Relaxed structures: Hf3Nb2Al3

In Hf3Nb2Al3, every Nb atom was replaced by V, Cr or Ta. Each began in the structure of Hf3Nb2Al3, and the atoms and the lattice relaxed within its symmetry.

Hf3V2Al3 (P63/mcm), held on the lattice of Hf3Nb2Al3, relaxed in PBEsol (VASP):
{"group": "P6_3/mcm", "cell": {"a": 8.021, "c": 5.279}, "sites": [["Al", "6g", 0, 0.4089, 0.25], ["Hf", "6g", 0, 0.2389, 0.75], ["V", "4d", "1/3", "2/3", 0]]}
